Relaxed structures: SnC

In SnC, one Sn atom in 16 was replaced by Al, Ga or Bi. All runs used one cell of 32 atoms, in which the atoms and the lattice relaxed.

Al substituting for Sn in SnC (F-43m), 1 in 16, relaxed in r2SCAN (VASP):
{"group": "I-43m", "cell": {"a": 10.047}, "sites": [["Al", "2a", 0, 0, 0], ["C", "8c", 0.118, 0.118, 0.882], ["C", "24g", 0.1247, 0.3742, 0.6258], ["Sn", "6b", 0, 0, 0.5], ["Sn", "24g", 0.0009, 0.2473, 0.7527]]}

Al substituting for Sn in SnC (F-43m), 1 in 16, relaxed in PBEsol (GPAW):
{"group": "I-43m", "cell": {"a": 10.003}, "sites": [["Al", "2a", 0, 0, 0], ["C", "8c", 0.1185, 0.1185, 0.8815], ["C", "24g", 0.1247, 0.3742, 0.6258], ["Sn", "6b", 0, 0, 0.5], ["Sn", "24g", 0.0009, 0.2474, 0.7526]]}

Ga substituting for Sn in SnC (F-43m), 1 in 16, relaxed in r2SCAN (VASP) (doubtful):
{"group": "I-43m", "cell": {"a": 10.055}, "sites": [["C", "8c", 0.1194, 0.1194, 0.8806], ["C", "24g", 0.1248, 0.3743, 0.6257], ["Ga", "2a", 0, 0, 0], ["Sn", "6b", 0, 0, 0.5], ["Sn", "24g", 0.0007, 0.2476, 0.7524]]}

Ga substituting for Sn in SnC (F-43m), 1 in 16, relaxed in PBEsol (GPAW):
{"group": "I-43m", "cell": {"a": 10.013}, "sites": [["C", "8c", 0.1205, 0.1205, 0.8795], ["C", "24g", 0.1248, 0.3744, 0.6256], ["Ga", "2a", 0, 0, 0], ["Sn", "6b", 0, 0, 0.5], ["Sn", "24g", 0.0007, 0.2478, 0.7522]]}

Bi substituting for Sn in SnC (F-43m), 1 in 16, spin-polarized, relaxed in r2SCAN (VASP):
{"group": "I-43m", "cell": {"a": 10.164}, "sites": [["Bi", "2a", 0, 0, 0], ["C", "8c", 0.1336, 0.1336, 0.8664], ["C", "24g", 0.1239, 0.1239, 0.3748], ["Sn", "6b", 0, 0, 0.5], ["Sn", "24g", 0.0001, 0.252, 0.252]]}

Bi substituting for Sn in SnC (F-43m), 1 in 16, spin-polarized, relaxed in PBEsol (GPAW):
{"group": "I-43m", "cell": {"a": 10.108}, "sites": [["Bi", "2a", 0, 0, 0], ["C", "8c", 0.132, 0.132, 0.868], ["C", "24g", 0.1241, 0.1241, 0.3749], ["Sn", "6b", 0, 0, 0.5], ["Sn", "24g", 0.0005, 0.2519, 0.2519]]}
